Trigonal HgSnS3 from first principles

This crystal was derived from HgSnTe3 (Cm; itself made from In2Se3 by substitution) by replacing Te by S.

The geometry is from PBE+D3(BJ) (VASP, 450 eV cutoff) under symmetry constraints.

Computing times, on virtual CPUs of a shared server
Method | k-points | One run
PBE+D3(BJ) (VASP) | 12×12×5 | 90 s on 1 CPU
r2SCAN+D3(BJ) (VASP) | 12×12×5 | 4.7 min on 1 CPU
One run is the wall time to compute the 5-atom cell from scratch, at fixed geometry with those k-points, plus any analysis of its bands, orbitals and charges, which differs between methods.

A machine-learned potential finds that this structure, once disturbed, distorts and gains at least 21 meV per atom. The density of states is a broadened average over interpolated bands, and can be 20% or more from the value at the Fermi level itself. The formation energy's elemental references include the S8 molecule.

The crystal is trigonal (P3m1). Its primitive cell in fractional coordinates:
a, b, c = 3.872, 3.872, 8.889 Å; α, β, γ = 90°, 90°, 60°
Sn 0.6667 0.6667 0.8071
S 0 0 0.9746
S 0.6667 0.6667 0.34
S 0.3333 0.3333 0.6525
Hg 0.3333 0.3333 0.2258

Method | Formation energy (eV/atom) | Volume per atom (Å³) | Density of states at E_F (states/eV per atom)
PBE+D3(BJ) | −0.239 | 23.08 | 0.29

It has no band gap in PBE+D3(BJ), and the states at the Fermi level are mainly S p. Local-orbital LDA in the program SIESTA disagrees on the formation energy, giving −0.483 eV/atom.